Crystal record: Nb4ZnC2As (P-6m2)

Nb4ZnC2As was derived from Nb4ZnC2P (P-6m2) by replacing P by As.

The geometry is from r2SCAN (VASP, 520 eV cutoff) under symmetry constraints. Values from PBEsol (GPAW) and the machine-learned potential MACE-MPA-0 follow a separate relaxation.

Computing times, on virtual CPUs of a shared AMD EPYC server
Method | k-points | One run
r2SCAN (VASP) | 14×14×3 | not given
r2SCAN (GPAW) | 14×14×3 | 2.9 min on 6 CPUs
PBEsol (GPAW) | 14×14×3 | 2.6 min on 2 CPUs
MS-B86bl (VASP) | 14×14×3 | not given
MACE-MPA-0 | n/a | under 1 s on 1 CPU
One run is the wall time to compute the 8-atom cell from scratch, at fixed geometry with those k-points, plus any analysis of its bands, orbitals and charges, which differs between methods.

The formation energy's elemental references include diamond-cubic C. The density of states is a broadened average over interpolated bands, and can be 20% or more from the value at the Fermi level itself. The k-mesh alone can make changes of about 3% in the density of states, so its trend here is hardly resolved.

The crystal is hexagonal (P-6m2). Its primitive cell in POSCAR format:
Nb4ZnC2As
1.0
1.6256 -2.8156 0
1.6256 2.8156 0
0 0 12.6309
C As Zn Nb
2 1 1 4
Direct
0.6667 0.3333 0.2569
0.6667 0.3333 0.7431
0.3333 0.6667 0.5
0 0 0
0 0 0.3534
0 0 0.6466
0.3333 0.6667 0.1694
0.3333 0.6667 0.8306

Formation energy (eV/atom): r2SCAN gives −0.617, PBEsol gives −0.591, MACE-MPA-0 gives −0.506
Volume per atom (Å³): r2SCAN gives 14.45, PBEsol gives 14.08, MACE-MPA-0 gives 14.75
Bulk modulus (GPa): MACE-MPA-0 gives 173
Density of states at E_F (states/eV per atom): r2SCAN gives 0.34, PBEsol gives 0.35

It has no band gap in r2SCAN, and the states at the Fermi level are mainly Nb d.

At 0 K, MACE-MPA-0 finds no imaginary vibration in a supercell of 32 atoms.